Relaxed structures: MgCd2ZnO4

Hydrostatic pressure was applied to MgCd2ZnO4. The atoms and the lattice relaxed at each pressure.

MgCd2ZnO4 (Cm), at 5 GPa, relaxed in PBEsol (VASP):
{"group": "Cm", "cell": {"a": 12.568, "b": 3.337, "c": 5.742, "beta": 117.05}, "sites": [["Cd", "2a", 0.2546, 0.5, 0.421], ["Cd", "2a", 0.2573, 0, 0.9217], ["Mg", "2a", 0.0001, 0.5, 0.5036], ["O", "2a", 0.1708, 0, 0.1698], ["O", "2a", 0.1715, 0.5, 0.6736], ["O", "2a", 0.4484, 0.5, 0.6133], ["O", "2a", 0.4505, 0, 0.1189], ["Zn", "2a", 0.4988, 0.5, 0.9968]]}

MgCd2ZnO4 (Cm), at 10 GPa, relaxed in PBEsol (VASP):
{"group": "Cm", "cell": {"a": 12.471, "b": 3.288, "c": 5.641, "beta": 116.57}, "sites": [["Cd", "2a", 0.2562, 0.5, 0.4209], ["Cd", "2a", 0.2587, 0, 0.9219], ["Mg", "2a", 0.0004, 0.5, 0.5045], ["O", "2a", 0.1694, 0, 0.1685], ["O", "2a", 0.1704, 0.5, 0.6723], ["O", "2a", 0.4481, 0.5, 0.6132], ["O", "2a", 0.4501, 0, 0.1197], ["Zn", "2a", 0.4987, 0.5, 0.9976]]}

MgCd2ZnO4 (Cm), at 15 GPa, relaxed in PBEsol (VASP):
{"group": "Cm", "cell": {"a": 12.045, "b": 2.979, "c": 5.145, "beta": 115.01}, "sites": [["Cd", "2a", 0.2794, 0.5, 0.2788], ["Cd", "2a", 0.2835, 0, 0.7827], ["Mg", "2a", 0.0315, 0.5, 0.6994], ["O", "2a", 0.1436, 0, 0.9776], ["O", "2a", 0.145, 0.5, 0.485], ["O", "2a", 0.4184, 0, 0.2513], ["O", "2a", 0.4191, 0.5, 0.7455], ["Zn", "2a", 0.0315, 0, 0.1986]]}

MgCd2ZnO4 (Cm), at 20 GPa, relaxed in PBEsol (VASP):
{"group": "Cm", "cell": {"a": 10.719, "b": 2.984, "c": 5.155, "beta": 99.26}, "sites": [["Cd", "2a", 0.2165, 0.5, 0.8647], ["Cd", "2a", 0.217, 0, 0.3628], ["Mg", "2a", 0.4715, 0, 0.4496], ["O", "2a", 0.0762, 0, 0.6484], ["O", "2a", 0.0772, 0.5, 0.1529], ["O", "2a", 0.3591, 0, 0.7413], ["O", "2a", 0.3614, 0.5, 0.2506], ["Zn", "2a", 0.4691, 0.5, 0.9485]]}
